Hexagonal Cu2Zn4GeSi from first principles

This crystal was modelled from Rh2Zn4GeSi (P-6m2) by replacing Rh by Cu.

The geometry is from r2SCAN (our DFT code, 500 eV cutoff) under symmetry constraints. Values from the hybrid HSE06 (our DFT code), PBEsol (our DFT code) and the machine-learned potential MACE-MPA-0 follow a separate relaxation.

Computing times, on virtual CPUs of a shared AMD EPYC server
Method | k-points | One run
r2SCAN (our DFT code) | 10×10×4 | 55 s on 1 CPU
r2SCAN (GPAW) | 10×10×4 | not given
PBEsol (our DFT code) | 10×10×4 | 30 s on 1 CPU
r2SCAN+D3(BJ) (our DFT code) | 10×10×4 | 30 s on 1 CPU
HSE06 (our DFT code) | 8×8×3 | 40 s on 4 CPUs
MACE-MPA-0 | n/a | under 1 s on 1 CPU
One run is the wall time to compute the 8-atom cell from scratch, at fixed geometry with those k-points, plus any analysis of its bands, orbitals and charges, which differs between methods.

A machine-learned potential finds that this structure, once disturbed, distorts and gains at least 71 meV per atom. HSE06 tends to make a metal's bands too wide and its moments too large, so a GGA is often nearer to measurement. The density of states is a broadened average over interpolated bands, and can be 20% or more from the value at the Fermi level itself.

Property | r2SCAN | HSE06 | PBEsol | MACE-MPA-0
Formation energy (eV/atom) | 0.166 | 0.156 | 0.115 | 0.100
Volume per atom (Å³) | 14.68 | 15.17 | 14.49 | 15.18
Bulk modulus (GPa) | n/a | n/a | n/a | 91
Density of states at E_F (states/eV per atom) | 0.30 | 0.26 | 0.33 | n/a
Highest phonon at Γ (cm⁻¹) | n/a | n/a | 279 | 270

It has no band gap in r2SCAN. It has none in HSE06 either.

At 0 K, PBEsol finds almost no stiffness against one strain. In r2SCAN it is unstable against its elements.

The crystal is hexagonal (P-6m2). Its primitive cell in extended XYZ format, in Å:
8
Lattice="4.1051 0 0 -2.0526 3.5552 0 0 0 8.046" pbc="T T T"
Si 2.053 1.185 4.023
Zn 0 0 2.631
Zn 0 0 5.415
Zn 0 2.37 1.446
Zn 0 2.37 6.6
Ge 2.053 1.185 0
Cu 0 0 0
Cu 0 2.37 4.023